Relaxed structures: InGaSe2

Biaxial strain was applied to InGaSe2 in the (001) plane. Positive strain is tensile. Indices refer to the conventional cell of the ordered crystal (I222). On the tetragonal axes of the simpler crystal in which Ga and In aren't told apart, (001) is of the type {100}. The atoms and the rest of the lattice relaxed, so that the only stress is the imposed one.

InGaSe2 (I222), +1.2% biaxial strain in the (001) plane, relaxed in r2SCAN (VASP):
{"group": "I222", "cell": {"a": 6.637, "b": 7.95, "c": 8.036}, "sites": [["Ga", "2a", 0, 0, 0], ["Ga", "2c", 0, 0, 0.5], ["In", "2b", 0, 0.5, 0.5], ["In", "2d", 0, 0.5, 0], ["Se", "8k", 0.2298, 0.1679, 0.3304]]}

InGaSe2 (I222), +1.2% biaxial strain in the (001) plane, relaxed in PBEsol (GPAW):
{"group": "I222", "cell": {"a": 6.549, "b": 7.714, "c": 7.815}, "sites": [["Ga", "2a", 0, 0, 0], ["Ga", "2c", 0, 0, 0.5], ["In", "2b", 0, 0.5, 0.5], ["In", "2d", 0, 0.5, 0], ["Se", "8k", 0.2316, 0.1751, 0.3232]]}

InGaSe2 (I222), +2.4% biaxial strain in the (001) plane, relaxed in r2SCAN (VASP):
{"group": "I222", "cell": {"a": 6.716, "b": 7.881, "c": 8.131}, "sites": [["Ga", "2a", 0, 0, 0], ["Ga", "2c", 0, 0, 0.5], ["In", "2b", 0, 0.5, 0.5], ["In", "2d", 0, 0.5, 0], ["Se", "8k", 0.23, 0.1678, 0.3324]]}

InGaSe2 (I222), +2.4% biaxial strain in the (001) plane, relaxed in PBEsol (GPAW):
{"group": "I222", "cell": {"a": 6.627, "b": 7.654, "c": 7.908}, "sites": [["Ga", "2a", 0, 0, 0], ["Ga", "2c", 0, 0, 0.5], ["In", "2b", 0, 0.5, 0.5], ["In", "2d", 0, 0.5, 0], ["Se", "8k", 0.2317, 0.1746, 0.3252]]}

InGaSe2 (I222), +3.6% biaxial strain in the (001) plane, relaxed in r2SCAN (VASP):
{"group": "I222", "cell": {"a": 6.795, "b": 7.815, "c": 8.227}, "sites": [["Ga", "2a", 0, 0, 0], ["Ga", "2c", 0, 0, 0.5], ["In", "2b", 0, 0.5, 0.5], ["In", "2d", 0, 0.5, 0], ["Se", "8k", 0.2302, 0.1679, 0.3346]]}

InGaSe2 (I222), +3.6% biaxial strain in the (001) plane, relaxed in PBEsol (GPAW):
{"group": "I222", "cell": {"a": 6.704, "b": 7.593, "c": 8.001}, "sites": [["Ga", "2a", 0, 0, 0], ["Ga", "2c", 0, 0, 0.5], ["In", "2b", 0, 0.5, 0.5], ["In", "2d", 0, 0.5, 0], ["Se", "8k", 0.2318, 0.1743, 0.3273]]}

InGaSe2 (I222), +3.6% biaxial strain in the (001) plane, other dimensions held, relaxed in r2SCAN (VASP):
{"group": "I222", "cell": {"a": 6.795, "b": 8.023, "c": 8.227}, "sites": [["Ga", "2a", 0, 0, 0], ["Ga", "2c", 0, 0, 0.5], ["In", "2b", 0, 0.5, 0.5], ["In", "2d", 0, 0.5, 0], ["Se", "8k", 0.23, 0.1649, 0.3354]]}

InGaSe2 (I222), +3.6% biaxial strain in the (001) plane, other dimensions held, relaxed in PBEsol (GPAW):
{"group": "I222", "cell": {"a": 6.704, "b": 7.777, "c": 8.001}, "sites": [["Ga", "2a", 0, 0, 0], ["Ga", "2c", 0, 0, 0.5], ["In", "2b", 0, 0.5, 0.5], ["In", "2d", 0, 0.5, 0], ["Se", "8k", 0.2316, 0.1717, 0.3283]]}
